Relaxed structures: Mo4Al3

In Mo4Al3, one Al atom in 15 (next to 8 Al and 6 Mo) was replaced by Ga or Pb. All runs used one cell of 35 atoms, in which the atoms and the lattice relaxed.

Ga substituting for Al (next to 8 Al and 6 Mo) in Mo4Al3 (I4/mmm), 1 in 15, relaxed in r2SCAN:
{"group": "I4", "cell": {"a": 7.233, "c": 20.462}, "sites": [["Al", "2a", 0, 0, 0.4], ["Al", "2a", 0, 0, 0.6869], ["Al", "8c", 0.0973, 0.2991, 0.6137], ["Al", "8c", 0.0996, 0.2986, 0.1861], ["Al", "8c", 0.1, 0.2998, 0.9], ["Ga", "2a", 0, 0, 0.1137], ["Mo", "2a", 0, 0, 0.2604], ["Mo", "2a", 0, 0, 0.5396], ["Mo", "2a", 0, 0, 0.8269], ["Mo", "2a", 0, 0, 0.9737], ["Mo", "8c", 0.0999, 0.3, 0.3267], ["Mo", "8c", 0.1, 0.2999, 0.0397], ["Mo", "8c", 0.1, 0.3003, 0.4733], ["Mo", "8c", 0.1002, 0.3002, 0.7601]]}

Ga substituting for Al (next to 8 Al and 6 Mo) in Mo4Al3 (I4/mmm), 1 in 15, relaxed in PBEsol:
{"group": "I4", "cell": {"a": 7.188, "c": 20.431}, "sites": [["Al", "2a", 0, 0, 0.4], ["Al", "2a", 0, 0, 0.6872], ["Al", "8c", 0.0974, 0.2992, 0.6134], ["Al", "8c", 0.0996, 0.2985, 0.1864], ["Al", "8c", 0.1, 0.2998, 0.9], ["Ga", "2a", 0, 0, 0.1134], ["Mo", "2a", 0, 0, 0.2604], ["Mo", "2a", 0, 0, 0.5396], ["Mo", "2a", 0, 0, 0.8267], ["Mo", "2a", 0, 0, 0.9739], ["Mo", "8c", 0.0999, 0.3001, 0.3265], ["Mo", "8c", 0.1, 0.2998, 0.0398], ["Mo", "8c", 0.1, 0.3002, 0.4735], ["Mo", "8c", 0.1002, 0.3002, 0.7601]]}

Ga substituting for Al (next to 8 Al and 6 Mo) in Mo4Al3 (I4/mmm), 1 in 15, relaxed in HSE06:
{"group": "I4", "cell": {"a": 7.22, "c": 20.32}, "sites": [["Al", "2a", 0, 0, 0.4], ["Al", "2a", 0, 0, 0.6875], ["Al", "8c", 0.0976, 0.2992, 0.6131], ["Al", "8c", 0.0997, 0.2991, 0.1867], ["Al", "8c", 0.1, 0.2999, 0.9], ["Ga", "2a", 0, 0, 0.1132], ["Mo", "2a", 0, 0, 0.2609], ["Mo", "2a", 0, 0, 0.539], ["Mo", "2a", 0, 0, 0.8275], ["Mo", "2a", 0, 0, 0.9731], ["Mo", "8c", 0.0999, 0.3001, 0.3272], ["Mo", "8c", 0.1, 0.3, 0.0391], ["Mo", "8c", 0.1001, 0.3003, 0.4728], ["Mo", "8c", 0.1002, 0.3001, 0.7607]]}

Pb substituting for Al (next to 8 Al and 6 Mo) in Mo4Al3 (I4/mmm), 1 in 15, relaxed in r2SCAN:
{"group": "I4", "cell": {"a": 7.265, "c": 20.613}, "sites": [["Al", "2a", 0, 0, 0.3997], ["Al", "2a", 0, 0, 0.6884], ["Al", "8c", 0.0989, 0.2954, 0.6124], ["Al", "8c", 0.1002, 0.302, 0.8995], ["Al", "8c", 0.1031, 0.3155, 0.1893], ["Mo", "2a", 0, 0, 0.2607], ["Mo", "2a", 0, 0, 0.5386], ["Mo", "2a", 0, 0, 0.829], ["Mo", "2a", 0, 0, 0.9701], ["Mo", "8c", 0.0997, 0.2992, 0.3275], ["Mo", "8c", 0.1005, 0.2995, 0.472], ["Mo", "8c", 0.1011, 0.3046, 0.0375], ["Mo", "8c", 0.1028, 0.2987, 0.7609], ["Pb", "2a", 0, 0, 0.1169]]}

Pb substituting for Al (next to 8 Al and 6 Mo) in Mo4Al3 (I4/mmm), 1 in 15, relaxed in PBEsol:
{"group": "I4", "cell": {"a": 7.223, "c": 20.575}, "sites": [["Al", "2a", 0, 0, 0.5996], ["Al", "2a", 0, 0, 0.8887], ["Al", "8c", 0.0987, 0.2959, 0.812], ["Al", "8c", 0.1, 0.3016, 0.0995], ["Al", "8c", 0.1032, 0.3149, 0.3897], ["Mo", "2a", 0, 0, 0.0287], ["Mo", "2a", 0, 0, 0.1704], ["Mo", "2a", 0, 0, 0.4607], ["Mo", "2a", 0, 0, 0.7384], ["Mo", "8c", 0.0996, 0.2992, 0.5274], ["Mo", "8c", 0.1005, 0.2995, 0.6721], ["Mo", "8c", 0.101, 0.3045, 0.2373], ["Mo", "8c", 0.1027, 0.2988, 0.9612], ["Pb", "2a", 0, 0, 0.3168]]}

Pb substituting for Al (next to 8 Al and 6 Mo) in Mo4Al3 (I4/mmm), 1 in 15, relaxed in HSE06:
{"group": "I4", "cell": {"a": 7.248, "c": 20.477}, "sites": [["Al", "2a", 0, 0, 0.3996], ["Al", "2a", 0, 0, 0.6896], ["Al", "8c", 0.0989, 0.2955, 0.6121], ["Al", "8c", 0.1008, 0.3059, 0.8995], ["Al", "8c", 0.1037, 0.3145, 0.1896], ["Mo", "2a", 0, 0, 0.2608], ["Mo", "2a", 0, 0, 0.5383], ["Mo", "2a", 0, 0, 0.8329], ["Mo", "2a", 0, 0, 0.9659], ["Mo", "8c", 0.1014, 0.3053, 0.0371], ["Mo", "8c", 0.1021, 0.3002, 0.3273], ["Mo", "8c", 0.1027, 0.2998, 0.7614], ["Mo", "8c", 0.103, 0.3007, 0.4722], ["Pb", "2a", 0, 0, 0.1159]]}
